Relaxed structures: CdPdO2

In CdPdO2, every Cd atom was replaced by Mg, Zn or Hg. Each began in the structure of CdPdO2, and the atoms and the lattice relaxed within its symmetry.

HgPdO2 (Pmna), held on the lattice of CdPdO2, relaxed in PBE (VASP):
{"group": "Pmna", "cell": {"a": 5.553, "b": 4.535, "c": 4.64}, "sites": [["Hg", "2c", 0, 0.5, 0.5], ["O", "4g", 0.25, 0.1925, 0.75], ["Pd", "2a", 0, 0, 0]]}
